Monoclinic Ge4S2SeTe from first principles

Ge4S2SeTe was modelled from Pb4S2SeTe (C2/m; itself made from Pb2STe by substitution) by replacing Pb by Ge.

Method
VASP relaxed the cell in r2SCAN, with PBE PAW potentials (S, Ge_d, Se, Te), a 500 eV cutoff, Gaussian smearing of 0.1 eV. That geometry also served for PBE (VASP). A copy was also relaxed with PBEsol (GPAW) and the machine-learned potential MACE-MPA-0.

Computing times, on virtual CPUs of a shared server
Method | k-points | One run
r2SCAN (VASP) | 11×11×6 | not given
r2SCAN (GPAW) | 11×11×6 | 9.8 min on 8 CPUs
PBEsol (GPAW) | 11×11×6 | 3.8 min on 6 CPUs
PBE (VASP) | 11×11×6 | not given
MACE-MPA-0 | n/a | under 1 s on 1 CPU
One run is the wall time to compute the 8-atom cell from scratch, at fixed geometry with those k-points, plus any analysis of its bands, orbitals and charges, which differs between methods.

A machine-learned potential finds that this structure, once disturbed, distorts and gains at least 31 meV per atom. Spin-orbit coupling is left out of the properties listed below, though the crystal holds Te. The formation energy's elemental references include the S8 molecule.

Structure
data_Ge4S2SeTe
_symmetry_space_group_name_H-M 'C2/m'
_symmetry_Int_Tables_number 12
_cell_length_a 13.134
_cell_length_b 3.964
_cell_length_c 6.84
_cell_angle_alpha 90
_cell_angle_beta 99.65
_cell_angle_gamma 90
loop_
_atom_site_label
_atom_site_fract_x
_atom_site_fract_y
_atom_site_fract_z
S1 0.2426 0 0.2432
Se1 0 0 0.5
Te1 0 0.5 0
Ge1 0.8612 0 0.1246
Ge2 0.3711 0 0.6164

Properties
Method | Band gap (eV) | Formation energy (eV/atom) | Volume per atom (Å³) | Bulk modulus (GPa)
r2SCAN | 0.20 | −0.079 | 21.94 | n/a
PBEsol | 0.00 | −0.211 | 21.15 | n/a
MACE-MPA-0 | n/a | −0.157 | 22.45 | 59
PBE | 0.07 | n/a | n/a | n/a

The r2SCAN gap is so narrow that the bands may be crossed or inverted.

Stability
At 0 K, MACE-MPA-0 finds it unstable, with imaginary vibration at the zone centre (down to 76i cm⁻¹).